Relaxed structures: Ca2CdO3

The outermost plane of Ca on both faces of a (001) film of Ca2CdO3 was replaced by Mg or Sr. The film has 12 atoms in its cell. They relaxed, at the in-plane lattice that an earlier step gave it.

A (001) film of Ca2CdO3, about 10 Å thick ({110} on the underlying cubic axes), relaxed in PBEsol (VASP):
12
Lattice="4.7453 0 0 0 3.3629 0 0 0 21.3593" pbc="T T F"
Ca 0 0 6.636
O 2.373 0 6.577
O 0 1.681 8.11
Cd 2.373 1.681 8.099
Ca 0 0 9.86
O 2.373 0 9.903
O 0 1.681 11.457
Ca 2.373 1.681 11.5
O 2.373 0 13.25
Cd 0 0 13.26
Ca 2.373 1.681 14.723
O 0 1.681 14.782

A (001) film of Ca2CdO3, about 10 Å thick ({110} on the underlying cubic axes), relaxed in PBEsol+D4 (our DFT code):
12
Lattice="4.7453 0 0 0 3.3629 0 0 0 21.3593" pbc="T T F"
O 2.373 0 6.625
Ca 0 0 6.675
O 0 1.681 8.133
Cd 2.373 1.681 8.126
Ca 0 0 9.871
O 2.373 0 9.913
O 0 1.681 11.447
Ca 2.373 1.681 11.488
Cd 0 0 13.233
O 2.373 0 13.226
O 0 1.681 14.734
Ca 2.373 1.681 14.684

A (001) film of Ca2CdO3, about 10 Å thick ({110} on the underlying cubic axes), relaxed in r2SCAN (our DFT code):
12
Lattice="4.7453 0 0 0 3.3629 0 0 0 21.3593" pbc="T T F"
Ca 0 0 6.612
O 2.373 0 6.574
O 0 1.681 8.098
Cd 2.373 1.681 8.092
Ca 0 0 9.854
O 2.373 0 9.89
O 0 1.681 11.469
Ca 2.373 1.681 11.505
Cd 0 0 13.267
O 2.373 0 13.261
Ca 2.373 1.681 14.747
O 0 1.681 14.786

A (001) film of Ca2CdO3, about 10 Å thick ({110} on the underlying cubic axes), with Mg for the outermost Ca, relaxed in PBEsol (VASP):
12
Lattice="4.7453 0 0 0 3.3629 0 0 0 21.1501" pbc="T T F"
O 2.373 0 6.572
Mg 0 0 6.757
O 0 1.681 7.873
Cd 2.373 1.681 7.994
Ca 0 0 9.748
O 2.373 0 9.851
O 0 1.681 11.299
Ca 2.373 1.681 11.402
Cd 0 0 13.156
O 2.373 0 13.277
Mg 2.373 1.681 14.393
O 0 1.681 14.578

A (001) film of Ca2CdO3, about 10 Å thick ({110} on the underlying cubic axes), with Mg for the outermost Ca, relaxed in PBEsol+D4 (our DFT code):
12
Lattice="4.7453 0 0 0 3.3629 0 0 0 21.1501" pbc="T T F"
O 2.373 0 6.617
Mg 0 0 6.788
O 0 1.681 7.901
Cd 2.373 1.681 8.02
Ca 0 0 9.759
O 2.373 0 9.861
O 0 1.681 11.29
Ca 2.373 1.681 11.391
Cd 0 0 13.13
O 2.373 0 13.25
Mg 2.373 1.681 14.363
O 0 1.681 14.533

A (001) film of Ca2CdO3, about 10 Å thick ({110} on the underlying cubic axes), with Mg for the outermost Ca, relaxed in r2SCAN (our DFT code):
12
Lattice="4.7453 0 0 0 3.3629 0 0 0 21.1501" pbc="T T F"
O 2.373 0 6.572
Mg 0 0 6.744
O 0 1.681 7.858
Cd 2.373 1.681 7.979
Ca 0 0 9.745
O 2.373 0 9.84
O 0 1.681 11.31
Ca 2.373 1.681 11.405
Cd 0 0 13.171
O 2.373 0 13.292
Mg 2.373 1.681 14.407
O 0 1.681 14.578

A (001) film of Ca2CdO3, about 10 Å thick ({110} on the underlying cubic axes), with Sr for the outermost Ca, relaxed in PBEsol (VASP):
12
Lattice="4.7453 0 0 0 3.3629 0 0 0 21.1501" pbc="T T F"
Sr 0 0 6.36
O 2.373 0 6.452
O 0 1.681 8.041
Cd 2.373 1.681 8.021
Ca 0 0 9.744
O 2.373 0 9.786
O 0 1.681 11.364
Ca 2.373 1.681 11.407
Cd 0 0 13.13
O 2.373 0 13.109
O 0 1.681 14.698
Sr 2.373 1.681 14.79

A (001) film of Ca2CdO3, about 10 Å thick ({110} on the underlying cubic axes), with Sr for the outermost Ca, relaxed in PBEsol+D4 (our DFT code):
12
Lattice="4.7453 0 0 0 3.3629 0 0 0 21.1501" pbc="T T F"
Sr 0 0 6.403
O 2.373 0 6.502
Cd 2.373 1.681 8.049
O 0 1.681 8.066
Ca 0 0 9.755
O 2.373 0 9.796
O 0 1.681 11.354
Ca 2.373 1.681 11.395
Cd 0 0 13.102
O 2.373 0 13.084
O 0 1.681 14.648
Sr 2.373 1.681 14.748

A (001) film of Ca2CdO3, about 10 Å thick ({110} on the underlying cubic axes), with Sr for the outermost Ca, relaxed in r2SCAN (our DFT code):
12
Lattice="4.7453 0 0 0 3.3629 0 0 0 21.1501" pbc="T T F"
Sr 0 0 6.331
O 2.373 0 6.447
O 0 1.681 8.029
Cd 2.373 1.681 8.016
Ca 0 0 9.737
O 2.373 0 9.773
O 0 1.681 11.377
Ca 2.373 1.681 11.413
Cd 0 0 13.134
O 2.373 0 13.121
O 0 1.681 14.703
Sr 2.373 1.681 14.819
